Cubic RbLi2Sb from first principles

This crystal was built from RbNa2Sb (Fm-3m) by replacing Na by Li.

Structure relaxed by PBE in the program Quantum ESPRESSO. Also run on that structure: G0W0@PBE (VASP) and r2SCAN (GPAW). Relaxed separately: the machine-learned potential MACE-MPA-0.

Computing times, on virtual CPUs of a shared server
Method | k-points | One run
PBE (Quantum ESPRESSO) | 8×8×8 | 68 s on 1 CPU
r2SCAN (GPAW) | 8×8×8 | not given
HSE06 (VASP) | 4×4×4 | not given
G0W0@PBE (VASP) | 4×4×4 | not given
MACE-MPA-0 | n/a | under 1 s on 1 CPU
One run is the wall time to compute the 4-atom cell from scratch, at fixed geometry with those k-points, plus any analysis of its bands, orbitals and charges, which differs between methods.

A machine-learned potential finds that this structure, once disturbed, distorts and gains at least 151 meV per atom. The G0W0@PBE gap is rough, as its k-mesh is coarse.

Property | Method and value
Band gap (eV) | PBE gives 1.18, G0W0@PBE gives 1.92, r2SCAN gives 1.56
Formation energy (eV/atom) | PBE gives −0.419, MACE-MPA-0 gives −0.409
Volume per atom (Å³) | PBE gives 25.56, MACE-MPA-0 gives 25.04
Bulk modulus (GPa) | MACE-MPA-0 gives 27
Harmonic-mean electron mass (m_e) | PBE gives 0.425, r2SCAN gives 0.418
Harmonic-mean hole mass (m_e) | PBE gives 0.22, r2SCAN gives 0.27
Shear modulus (GPa) | MACE-MPA-0 gives 8
Highest TO phonon at Γ (cm⁻¹) | PBE gives 216, MACE-MPA-0 gives 222

In PBE the gap is indirect; the valence edge is mainly Sb p; the conduction edge is mainly Rb d and Li s. Local-orbital LDA in the program SIESTA disagrees on the formation energy, giving −0.543 eV/atom.

At 0 K, PBE finds almost no stiffness against one strain, though PBE+D3(BJ) in the program VASP finds no imaginary vibration at the zone centre.

The crystal is cubic, Fm-3m (No. 225), with a = 7.422 Å. Its sites are Li 8c (1/4, 1/4, 1/4); Rb 4b (0, 0, 1/2); Sb 4a (0, 0, 0).